Computed properties of Mg3Cu3S4Te2 (P3m1)

Mg3Cu3S4Te2 was derived from Mg3Zn3S4Te2 (P3m1; itself made from ZnS by substitution) by replacing Zn by Cu.

Method
We optimised the atoms and lattice with plane-wave r2SCAN in our DFT code, keeping the symmetry. For comparison we relaxed it with the hybrid HSE06 (our DFT code) and PBEsol (our DFT code).

Computing times, on virtual CPUs of a shared AMD EPYC server
Method | k-points | One run
r2SCAN (our DFT code) | 9×9×2 | 92 s on 1 CPU
PBEsol (our DFT code) | 9×9×2 | 60 s on 1 CPU
r2SCAN+SOC (our DFT code) | 9×9×2 | 1.9 min on 2 CPUs
MS0 (VASP) | 9×9×2 | not given
HSE06 (our DFT code) | 9×9×2 | 84 s on 8 CPUs
One run is the wall time to compute the 12-atom cell from scratch, at fixed geometry with those k-points, plus any analysis of its bands, orbitals and charges, which differs between methods.

The formation energy's elemental references include the S8 molecule. HSE06 tends to make a metal's bands too wide and its moments too large, so a GGA is often nearer to measurement. The density of states is a broadened average over interpolated bands, and can be 20% or more from the value at the Fermi level itself.

Structure
Trigonal, P3m1 (No. 156), with a = 3.902 Å, c = 20.457 Å
Mg 1c (2/3, 1/3, 0.6846), 1a (0, 0, 0.4689), 1a (0, 0, 0.0358)
S 1c (2/3, 1/3, 0.4319), 1c (2/3, 1/3, 0.8004), 1b (1/3, 2/3, 0.2902), 1a (0, 0, 0.1526)
Cu 1b (1/3, 2/3, 0.8215), 1c (2/3, 1/3, 0.3188), 1b (1/3, 2/3, 0.1797)
Te 1b (1/3, 2/3, 0.9568), 1a (0, 0, 0.6087)

Properties
Formation energy (eV/atom): r2SCAN gives −0.644, HSE06 gives −0.547, PBEsol gives −0.513
Volume per atom (Å³): r2SCAN gives 22.48, HSE06 gives 22.69, PBEsol gives 21.85
Density of states within 0.4 eV of E_F (states/eV per atom): r2SCAN gives 0.58, HSE06 gives 0.45, PBEsol gives 0.55
Highest phonon at Γ (cm⁻¹): r2SCAN gives 398, PBEsol gives 400

It has no band gap in r2SCAN, and the states at the Fermi level are mainly S p, Cu d and Te p. It has none in HSE06 either. Local-orbital LDA in the program CP2K has no result, as its relaxation didn't settle in 14 steps.

Stability
At 0 K, r2SCAN finds no imaginary vibration at the zone centre, though PBEsol finds a vibration that is very soft or unstable.